Relaxed structures: MgSc2Pd3

In MgSc2Pd3, every Sc atom was replaced by Ti, Zr or Hf. Each began in the structure of MgSc2Pd3, and the atoms and the lattice relaxed within its symmetry.

MgSc2Pd3 (P4/mmm), relaxed in PBEsol (our DFT code):
{"group": "P4/mmm", "cell": {"a": 3.283, "c": 9.379}, "sites": [["Mg", "1a", 0, 0, 0], ["Pd", "1d", 0.5, 0.5, 0.5], ["Pd", "2h", 0.5, 0.5, 0.1642], ["Sc", "2g", 0, 0, 0.3282]]}

MgSc2Pd3 (P4/mmm), relaxed in LDA (VASP):
{"group": "P4/mmm", "cell": {"a": 3.249, "c": 9.285}, "sites": [["Mg", "1a", 0, 0, 0], ["Pd", "1d", 0.5, 0.5, 0.5], ["Pd", "2h", 0.5, 0.5, 0.1636], ["Sc", "2g", 0, 0, 0.3279]]}

MgSc2Pd3 (P4/mmm), relaxed in HSE06 (our DFT code):
{"group": "P4/mmm", "cell": {"a": 3.233, "c": 9.954}, "sites": [["Mg", "1a", 0, 0, 0], ["Pd", "1d", 0.5, 0.5, 0.5], ["Pd", "2h", 0.5, 0.5, 0.1638], ["Sc", "2g", 0, 0, 0.3275]]}

MgSc2Pd3 (P4/mmm), relaxed in HISS (our DFT code) (doubtful: it relaxed to a cell whose proportions differ from the given one's by over 8%):
{"group": "P4/mmm", "cell": {"a": 3.229, "c": 9.984}, "sites": [["Mg", "1a", 0, 0, 0], ["Pd", "1d", 0.5, 0.5, 0.5], ["Pd", "2h", 0.5, 0.5, 0.1636], ["Sc", "2g", 0, 0, 0.3276]]}

MgTi2Pd3 (P4/mmm), relaxed in LDA (VASP):
{"group": "P4/mmm", "cell": {"a": 2.823, "c": 11.098}, "sites": [["Mg", "1a", 0, 0, 0], ["Pd", "1d", 0.5, 0.5, 0.5], ["Pd", "2h", 0.5, 0.5, 0.1687], ["Ti", "2g", 0, 0, 0.3325]]}

MgZr2Pd3 (P4/mmm), unstable to distortion according to a learned potential, relaxed in LDA (VASP):
{"group": "P4/mmm", "cell": {"a": 3.196, "c": 9.912}, "sites": [["Mg", "1a", 0, 0, 0], ["Pd", "1d", 0.5, 0.5, 0.5], ["Pd", "2h", 0.5, 0.5, 0.1563], ["Zr", "2g", 0, 0, 0.3255]]}

MgZr2Pd3 (P4/mmm), unstable to distortion according to a learned potential, relaxed in r2SCAN (our DFT code):
{"group": "P4/mmm", "cell": {"a": 3.266, "c": 9.995}, "sites": [["Mg", "1a", 0, 0, 0], ["Pd", "1d", 0.5, 0.5, 0.5], ["Pd", "2h", 0.5, 0.5, 0.1585], ["Zr", "2g", 0, 0, 0.3257]]}

MgZr2Pd3 (P4/mmm), unstable to distortion according to a learned potential, relaxed in HSE06 (our DFT code):
{"group": "P4/mmm", "cell": {"a": 3.296, "c": 9.874}, "sites": [["Mg", "1a", 0, 0, 0], ["Pd", "1d", 0.5, 0.5, 0.5], ["Pd", "2h", 0.5, 0.5, 0.1616], ["Zr", "2g", 0, 0, 0.3255]]}

MgZr2Pd3 (P4/mmm), unstable to distortion according to a learned potential, relaxed in HISS (our DFT code):
{"group": "P4/mmm", "cell": {"a": 3.303, "c": 9.875}, "sites": [["Mg", "1a", 0, 0, 0], ["Pd", "1d", 0.5, 0.5, 0.5], ["Pd", "2h", 0.5, 0.5, 0.1635], ["Zr", "2g", 0, 0, 0.3252]]}

MgHf2Pd3 (P4/mmm), relaxed in LDA (VASP):
{"group": "P4/mmm", "cell": {"a": 3.192, "c": 9.788}, "sites": [["Hf", "2g", 0, 0, 0.3268], ["Mg", "1a", 0, 0, 0], ["Pd", "1d", 0.5, 0.5, 0.5], ["Pd", "2h", 0.5, 0.5, 0.1628]]}

MgHf2Pd3 (P4/mmm), relaxed in r2SCAN (our DFT code):
{"group": "P4/mmm", "cell": {"a": 3.258, "c": 9.944}, "sites": [["Hf", "2g", 0, 0, 0.326], ["Mg", "1a", 0, 0, 0], ["Pd", "1d", 0.5, 0.5, 0.5], ["Pd", "2h", 0.5, 0.5, 0.1676]]}

MgHf2Pd3 (P4/mmm), relaxed in HSE06 (our DFT code):
{"group": "P4/mmm", "cell": {"a": 3.295, "c": 9.831}, "sites": [["Hf", "2g", 0, 0, 0.3256], ["Mg", "1a", 0, 0, 0], ["Pd", "1d", 0.5, 0.5, 0.5], ["Pd", "2h", 0.5, 0.5, 0.1685]]}

MgHf2Pd3 (P4/mmm), relaxed in HISS (our DFT code):
{"group": "P4/mmm", "cell": {"a": 3.295, "c": 9.826}, "sites": [["Hf", "2g", 0, 0, 0.3259], ["Mg", "1a", 0, 0, 0], ["Pd", "1d", 0.5, 0.5, 0.5], ["Pd", "2h", 0.5, 0.5, 0.1696]]}

MgTi2Pd3 (P4/mmm), held on the lattice of MgSc2Pd3, spin-polarized, relaxed in PBEsol (our DFT code):
{"group": "P4/mmm", "cell": {"a": 3.283, "c": 9.377}, "sites": [["Mg", "1a", 0, 0, 0], ["Pd", "1d", 0.5, 0.5, 0.5], ["Pd", "2h", 0.5, 0.5, 0.1937], ["Ti", "2g", 0, 0, 0.3371]]}

MgTi2Pd3 (P4/mmm), held on the lattice of MgSc2Pd3, spin-polarized, relaxed in LDA (VASP) (doubtful):
{"group": "P4/mmm", "cell": {"a": 3.25, "c": 9.28}, "sites": [["Mg", "1a", 0, 0, 0], ["Pd", "1d", 0.5, 0.5, 0.5], ["Pd", "2h", 0.5, 0.5, 0.1937], ["Ti", "2g", 0, 0, 0.3367]]}

MgTi2Pd3 (P4/mmm), held on the lattice of MgSc2Pd3, spin-polarized, relaxed in r2SCAN (our DFT code) (doubtful):
{"group": "P4/mmm", "cell": {"a": 3.305, "c": 9.455}, "sites": [["Mg", "1a", 0, 0, 0], ["Pd", "1d", 0.5, 0.5, 0.5], ["Pd", "2h", 0.5, 0.5, 0.1921], ["Ti", "2g", 0, 0, 0.3386]]}
